Relaxed structures: LiHg2TlS4

In LiHg2TlS4, a fraction x of the S atoms was replaced by Se. Every composition used one cell of 8 atoms with 4 of these sites, and the atoms and the lattice relaxed.

LiHg2TlS4 (I-42m), relaxed in TM (VASP):
{"group": "I-42m", "cell": {"a": 5.806, "c": 11.627}, "sites": [["Hg", "4d", 0, 0.5, 0.25], ["Li", "2a", 0, 0, 0], ["S", "8i", 0.2389, 0.2389, 0.8812], ["Tl", "2b", 0, 0, 0.5]]}

LiHg2TlS4 (I-42m), relaxed in HISS (our DFT code):
{"group": "I-42m", "cell": {"a": 5.809, "c": 11.534}, "sites": [["Hg", "4d", 0, 0.5, 0.25], ["Li", "2a", 0, 0, 0], ["S", "8i", 0.2449, 0.2449, 0.8796], ["Tl", "2b", 0, 0, 0.5]]}

LiHg2TlS4 (I-42m), relaxed in optB88-vdW (CP2K):
{"group": "I-42m", "cell": {"a": 5.897, "c": 11.857}, "sites": [["Hg", "4d", 0, 0.5, 0.25], ["Li", "2a", 0, 0, 0], ["S", "8i", 0.2377, 0.2377, 0.8811], ["Tl", "2b", 0, 0, 0.5]]}

LiHg2TlSeS3 (Cm), relaxed in PBEsol (our DFT code):
{"group": "Cm", "cell": {"a": 8.274, "b": 8.306, "c": 7.154, "beta": 125.15}, "sites": [["Hg", "4b", 0.0023, 0.2558, 0.4932], ["Li", "2a", 0.4933, 0.5, 0.0185], ["S", "2a", 0.1381, 0.5, 0.7553], ["S", "4b", 0.1247, 0.2441, 0.2413], ["Se", "2a", 0.1125, 0, 0.7601], ["Tl", "2a", 0.0022, 0.5, 0.997]]}

LiHg2TlSe2S2 (C2), relaxed in PBEsol (our DFT code):
{"group": "C2", "cell": {"a": 13.187, "b": 5.93, "c": 5.925, "beta": 116.29}, "sites": [["Hg", "4c", 0.2493, 0.9882, 0.7382], ["Li", "2a", 0, 0.0334, 0], ["S", "4c", 0.1226, 0.2395, 0.3702], ["Se", "4c", 0.1194, 0.7591, 0.8881], ["Tl", "2b", 0, 0.4928, 0.5]]}

LiHg2TlSe2S2 (C2), relaxed in HISS (our DFT code):
{"group": "C2", "cell": {"a": 13.167, "b": 5.943, "c": 5.939, "beta": 116.55}, "sites": [["Hg", "4c", 0.2496, 0.991, 0.7377], ["Li", "2a", 0, 0.0287, 0], ["S", "4c", 0.1217, 0.2439, 0.3715], ["Se", "4c", 0.1196, 0.7552, 0.8815], ["Tl", "2b", 0, 0.491, 0.5]]}

LiHg2TlSe2S2 (C2), relaxed in optB88-vdW (CP2K):
{"group": "C2", "cell": {"a": 13.528, "b": 6.036, "c": 6.029, "beta": 116.28}, "sites": [["Hg", "4c", 0.2492, 0.9855, 0.7375], ["Li", "2a", 0, 0.0341, 0], ["S", "4c", 0.1202, 0.2373, 0.3657], ["Se", "4c", 0.1183, 0.7628, 0.8909], ["Tl", "2b", 0, 0.4947, 0.5]]}

LiHg2TlSe3S (Cm), relaxed in PBEsol (our DFT code):
{"group": "Cm", "cell": {"a": 8.497, "b": 8.445, "c": 7.314, "beta": 125.09}, "sites": [["Hg", "4b", 0.0098, 0.2551, 0.5067], ["Li", "2a", 0.473, 0.5, 0.9817], ["S", "2a", 0.129, 0.5, 0.754], ["Se", "2a", 0.1208, 0, 0.7623], ["Se", "4b", 0.1265, 0.2352, 0.2429], ["Tl", "2a", 0.0048, 0.5, 0.0028]]}

LiHg2TlSe4 (I-42m), relaxed in r2SCAN (our DFT code):
{"group": "I-42m", "cell": {"a": 6.107, "c": 12.199}, "sites": [["Hg", "4d", 0, 0.5, 0.25], ["Li", "2a", 0, 0, 0], ["Se", "8i", 0.2409, 0.2409, 0.879], ["Tl", "2b", 0, 0, 0.5]]}

LiHg2TlSe4 (I-42m), relaxed in TM (VASP):
{"group": "I-42m", "cell": {"a": 6.065, "c": 12.14}, "sites": [["Hg", "4d", 0, 0.5, 0.25], ["Li", "2a", 0, 0, 0], ["Se", "8i", 0.2386, 0.2386, 0.88], ["Tl", "2b", 0, 0, 0.5]]}

LiHg2TlSe4 (I-42m), relaxed in HISS (our DFT code):
{"group": "I-42m", "cell": {"a": 6.072, "c": 12.057}, "sites": [["Hg", "4d", 0, 0.5, 0.25], ["Li", "2a", 0, 0, 0], ["Se", "8i", 0.2439, 0.2439, 0.8789], ["Tl", "2b", 0, 0, 0.5]]}

LiHg2TlSe4 (I-42m), relaxed in optB88-vdW (CP2K):
{"group": "I-42m", "cell": {"a": 6.17, "c": 12.432}, "sites": [["Hg", "4d", 0, 0.5, 0.25], ["Li", "2a", 0, 0, 0], ["Se", "8i", 0.2367, 0.2367, 0.8803], ["Tl", "2b", 0, 0, 0.5]]}
